Relaxed structures: Mg2SnSiN4

Hydrostatic pressure was applied to Mg2SnSiN4. The atoms and the lattice relaxed at each pressure.

Mg2SnSiN4 (C2), at 4 GPa, relaxed in r2SCAN (VASP):
{"group": "C2", "cell": {"a": 9.986, "b": 4.667, "c": 9.201, "beta": 117.73}, "sites": [["Mg", "4c", 0.1158, 0.8751, 0.4356], ["Mg", "4c", 0.1342, 0.8734, 0.9404], ["N", "2a", 0, 0.6227, 0], ["N", "2b", 0, 0.567, 0.5], ["N", "4c", 0.0214, 0.1534, 0.7465], ["N", "4c", 0.2341, 0.5973, 0.8427], ["N", "4c", 0.2356, 0.1584, 0.6228], ["Si", "4c", 0.1228, 0.372, 0.6776], ["Sn", "4c", 0.1278, 0.3756, 0.1997]]}

Mg2SnSiN4 (C2), at 4 GPa, relaxed in PBE (VASP):
{"group": "C2", "cell": {"a": 10.053, "b": 4.704, "c": 9.281, "beta": 117.79}, "sites": [["Mg", "4c", 0.1158, 0.875, 0.4355], ["Mg", "4c", 0.1344, 0.8735, 0.9404], ["N", "2a", 0, 0.6233, 0], ["N", "2b", 0, 0.5668, 0.5], ["N", "4c", 0.0216, 0.1532, 0.7466], ["N", "4c", 0.2339, 0.597, 0.8427], ["N", "4c", 0.2353, 0.1586, 0.6226], ["Si", "4c", 0.1227, 0.372, 0.6776], ["Sn", "4c", 0.1279, 0.3757, 0.1996]]}

Mg2SnSiN4 (C2), at 8 GPa, relaxed in r2SCAN (VASP):
{"group": "C2", "cell": {"a": 9.913, "b": 4.636, "c": 9.129, "beta": 117.74}, "sites": [["Mg", "4c", 0.1153, 0.8748, 0.4353], ["Mg", "4c", 0.1347, 0.8735, 0.9408], ["N", "2a", 0, 0.6242, 0], ["N", "2b", 0, 0.568, 0.5], ["N", "4c", 0.0221, 0.1519, 0.7469], ["N", "4c", 0.2343, 0.5975, 0.8432], ["N", "4c", 0.2357, 0.1586, 0.6218], ["Si", "4c", 0.1231, 0.372, 0.6776], ["Sn", "4c", 0.1276, 0.3755, 0.2]]}

Mg2SnSiN4 (C2), at 8 GPa, relaxed in PBE (VASP):
{"group": "C2", "cell": {"a": 9.971, "b": 4.671, "c": 9.203, "beta": 117.8}, "sites": [["Mg", "4c", 0.1153, 0.8747, 0.4352], ["Mg", "4c", 0.1349, 0.8736, 0.9409], ["N", "2a", 0, 0.6248, 0], ["N", "2b", 0, 0.5679, 0.5], ["N", "4c", 0.0223, 0.1517, 0.747], ["N", "4c", 0.2341, 0.5973, 0.8432], ["N", "4c", 0.2355, 0.1587, 0.6215], ["Si", "4c", 0.123, 0.372, 0.6775], ["Sn", "4c", 0.1276, 0.3756, 0.1999]]}

Mg2SnSiN4 (C2), at 12 GPa, relaxed in r2SCAN (VASP):
{"group": "C2", "cell": {"a": 9.847, "b": 4.609, "c": 9.061, "beta": 117.74}, "sites": [["Mg", "4c", 0.1148, 0.8746, 0.4351], ["Mg", "4c", 0.1352, 0.8735, 0.9412], ["N", "2a", 0, 0.6254, 0], ["N", "2b", 0, 0.569, 0.5], ["N", "4c", 0.0228, 0.1506, 0.7473], ["N", "4c", 0.2345, 0.5978, 0.8436], ["N", "4c", 0.2359, 0.1589, 0.6208], ["Si", "4c", 0.1234, 0.372, 0.6775], ["Sn", "4c", 0.1273, 0.3754, 0.2003]]}

Mg2SnSiN4 (C2), at 12 GPa, relaxed in PBE (VASP):
{"group": "C2", "cell": {"a": 9.897, "b": 4.641, "c": 9.131, "beta": 117.82}, "sites": [["Mg", "4c", 0.1147, 0.8745, 0.4349], ["Mg", "4c", 0.1354, 0.8735, 0.9413], ["N", "2a", 0, 0.626, 0], ["N", "2b", 0, 0.5689, 0.5], ["N", "4c", 0.0231, 0.1504, 0.7475], ["N", "4c", 0.2343, 0.5977, 0.8436], ["N", "4c", 0.2357, 0.1589, 0.6205], ["Si", "4c", 0.1233, 0.372, 0.6775], ["Sn", "4c", 0.1273, 0.3755, 0.2002]]}

Mg2SnSiN4 (C2), at 16 GPa, relaxed in r2SCAN (VASP):
{"group": "C2", "cell": {"a": 9.783, "b": 4.585, "c": 9.0, "beta": 117.76}, "sites": [["Mg", "4c", 0.1143, 0.8745, 0.4348], ["Mg", "4c", 0.1357, 0.8733, 0.9416], ["N", "2a", 0, 0.6266, 0], ["N", "2b", 0, 0.5697, 0.5], ["N", "4c", 0.0236, 0.1494, 0.7477], ["N", "4c", 0.2347, 0.5982, 0.8439], ["N", "4c", 0.236, 0.1591, 0.6198], ["Si", "4c", 0.1237, 0.372, 0.6775], ["Sn", "4c", 0.1271, 0.3753, 0.2006]]}

Mg2SnSiN4 (C2), at 16 GPa, relaxed in PBE (VASP):
{"group": "C2", "cell": {"a": 9.826, "b": 4.616, "c": 9.066, "beta": 117.85}, "sites": [["Mg", "4c", 0.1141, 0.8744, 0.4346], ["Mg", "4c", 0.136, 0.8733, 0.9418], ["N", "2a", 0, 0.6272, 0], ["N", "2b", 0, 0.5697, 0.5], ["N", "4c", 0.024, 0.1491, 0.7481], ["N", "4c", 0.2345, 0.5981, 0.8439], ["N", "4c", 0.2358, 0.1591, 0.6195], ["Si", "4c", 0.1237, 0.372, 0.6775], ["Sn", "4c", 0.127, 0.3754, 0.2005]]}
